Relaxed structures: CdSnAs2

One point defect at a time was put into CdSnAs2: Cd vacancy; As-on-Sn antisite. The perfect cell has 32 atoms. Its lattice was held, and the atoms relaxed.

A neutral Cd vacancy in CdSnAs2 (I-42d), 32-atom cell, relaxed in r2SCAN (VASP):
{"group": "I-4", "cell": {"a": 8.691, "c": 24.06}, "sites": [["As", "8g", 0.0003, 0.7486, 0.6846], ["As", "8g", 0.0016, 0.2542, 0.437], ["As", "8g", 0.0019, 0.754, 0.1873], ["As", "8g", 0.0064, 0.2291, 0.9478], ["Cd", "2b", 0, 0, 0.5], ["Cd", "2c", 0, 0.5, 0.25], ["Cd", "2d", 0, 0.5, 0.75], ["Cd", "8g", 0.2362, 0.7541, 0.8796], ["Sn", "4e", 0, 0, 0.2524], ["Sn", "4f", 0, 0.5, 0.5019], ["Sn", "8g", 0.2416, 0.2479, 0.8779]]}

A neutral As-on-Sn antisite in CdSnAs2 (I-42d), 32-atom cell, relaxed in r2SCAN (VASP):
{"group": "I-4", "cell": {"a": 8.691, "c": 24.06}, "sites": [["As", "2d", 0, 0.5, 0.75], ["As", "8g", 0.0011, 0.2453, 0.4361], ["As", "8g", 0.0023, 0.7417, 0.6903], ["As", "8g", 0.0027, 0.2494, 0.9381], ["As", "8g", 0.0033, 0.7475, 0.1874], ["Cd", "4e", 0, 0, 0.2495], ["Cd", "4f", 0, 0.5, 0.0022], ["Cd", "8g", 0.2466, 0.7485, 0.874], ["Sn", "2a", 0, 0, 0], ["Sn", "2b", 0, 0, 0.5], ["Sn", "2c", 0, 0.5, 0.25], ["Sn", "8g", 0.2478, 0.7487, 0.6255]]}

A neutral As-on-Sn antisite in CdSnAs2 (I-42d), 32-atom cell, relaxed in PBEsol (VASP):
{"group": "I-4", "cell": {"a": 8.64, "c": 24.025}, "sites": [["As", "2d", 0, 0.5, 0.75], ["As", "8g", 0.0006, 0.7535, 0.4359], ["As", "8g", 0.0007, 0.7429, 0.6905], ["As", "8g", 0.0012, 0.2515, 0.9383], ["As", "8g", 0.0014, 0.7489, 0.1873], ["Cd", "4e", 0, 0, 0.2493], ["Cd", "4f", 0, 0.5, 0.0027], ["Cd", "8g", 0.2462, 0.748, 0.874], ["Sn", "2a", 0, 0, 0], ["Sn", "2b", 0, 0, 0.5], ["Sn", "2c", 0, 0.5, 0.25], ["Sn", "8g", 0.2477, 0.7484, 0.6256]]}
